Relaxed structures: HgZn2Te3

The amount of As in HgZn2Te3 was varied, by putting it in place of one Te atom (site 2 of 3) in cells of 36 and 12 atoms. In each cell the atoms and the lattice relaxed.

As substituting for Te (site 2 of 3) in HgZn2Te3 (Cc), 5.56% As, relaxed in r2SCAN:
36
Lattice="-1.2797 -6.605 -7.1784 -1.2593 6.611 -7.1875 10.1722 0.0205 -7.219" pbc="T T T"
Te 7.678 1.228 -18.848
Hg 6.381 -1.127 -17.994
Te 2.405 1.113 -15.317
Te 6.443 3.435 -15.324
Te 6.442 -1.223 -15.177
Zn 5.1 -3.359 -14.392
Zn 1.253 -1.088 -14.377
Hg 5.075 1.129 -14.41
Te 8.796 -1.085 -11.778
Te 1.335 3.174 -11.752
Te 5.155 -3.43 -11.726
Te 1.142 -1.094 -11.721
Te 9.015 3.169 -11.713
Te 4.985 5.528 -11.74
Te 5.143 1.228 -11.588
Zn 3.799 -5.503 -10.777
Zn 7.65 -3.259 -10.796
Hg 3.794 -1.126 -10.785
Zn -0.003 1.107 -10.777
Zn 7.655 1.097 -10.78
Zn 3.802 3.356 -10.79
Zn 0.016 -3.237 -10.564
As 0.128 -3.072 -8.153
Te -0.12 1.07 -8.13
Te 7.581 1.082 -8.136
Te 3.89 3.444 -8.136
Te 3.859 -1.227 -7.972
Te 0.011 5.436 -7.936
Hg -1.099 -5.143 -7.321
Zn 2.361 -3.32 -7.245
Zn -1.157 -1.243 -7.23
Zn 6.379 -1.082 -7.202
Hg 2.535 1.143 -7.191
Zn -1.248 3.255 -7.146
Te 2.568 1.237 -4.369
Hg 1.273 -1.154 -3.554

As substituting for Te (site 2 of 3) in HgZn2Te3 (Cc), 5.56% As, relaxed in PBEsol:
36
Lattice="-1.2641 -6.5467 -7.1204 -1.2469 6.5522 -7.1286 10.0932 0.0175 -7.1662" pbc="T T T"
Te 7.624 1.21 -18.702
Hg 6.337 -1.121 -17.847
Te 2.399 1.105 -15.194
Te 6.397 3.402 -15.206
Te 6.398 -1.207 -15.056
Zn 5.064 -3.327 -14.28
Zn 1.255 -1.077 -14.263
Hg 5.043 1.122 -14.291
Te 8.733 -1.076 -11.69
Te 1.328 3.148 -11.66
Te 5.119 -3.398 -11.637
Te 1.141 -1.088 -11.629
Te 8.947 3.143 -11.626
Te 4.954 5.477 -11.648
Te 5.105 1.211 -11.496
Zn 3.778 -5.457 -10.693
Zn 7.593 -3.232 -10.715
Hg 3.769 -1.119 -10.696
Zn 0.006 1.095 -10.689
Zn 7.6 1.087 -10.699
Zn 3.775 3.325 -10.706
Zn 0.018 -3.211 -10.484
As 0.125 -3.056 -8.085
Te -0.113 1.059 -8.064
Te 7.529 1.075 -8.074
Te 3.86 3.41 -8.073
Te 3.83 -1.217 -7.909
Te 0.015 5.394 -7.876
Hg -1.096 -5.12 -7.249
Zn 2.349 -3.295 -7.186
Zn -1.145 -1.229 -7.17
Zn 6.332 -1.071 -7.149
Hg 2.519 1.131 -7.133
Zn -1.235 3.228 -7.091
Te 2.547 1.224 -4.338
Hg 1.265 -1.142 -3.531

As substituting for Te (site 2 of 3) in HgZn2Te3 (Cc), 16.7% As, relaxed in r2SCAN:
12
Lattice="2.4898 0.0334 -7.132 -7.5305 -0.0173 0.0004 -3.7502 6.5408 -0.0253" pbc="T T T"
Te -1.177 3.128 -4.504
Te -5.147 5.433 -4.533
Te -5.008 1.211 -4.399
Hg -2.51 5.418 -3.557
Zn -2.535 1.078 -3.541
Zn -6.27 3.307 -3.386
As -6.157 3.448 -0.969
Te -2.607 1.052 -0.906
Te -9.999 5.319 -0.755
Hg -7.383 1.362 -0.148
Zn -7.431 5.297 -0.065
Zn -3.924 3.209 -0.043

As substituting for Te (site 2 of 3) in HgZn2Te3 (Cc), 16.7% As, relaxed in PBEsol:
12
Lattice="2.4846 0.0251 -7.0789 -7.4719 -0.0127 0.0153 -3.7249 6.4849 -0.0116" pbc="T T T"
Te -1.16 3.102 -4.466
Te -5.102 5.384 -4.484
Te -4.964 1.197 -4.353
Zn -2.503 1.067 -3.508
Hg -2.487 5.365 -3.518
Zn -6.217 3.277 -3.348
Te -2.582 1.048 -0.892
As -6.115 3.414 -0.944
Te -9.923 5.285 -0.723
Hg -7.335 1.338 -0.116
Zn -3.888 3.186 -0.034
Zn -7.373 5.259 -0.046
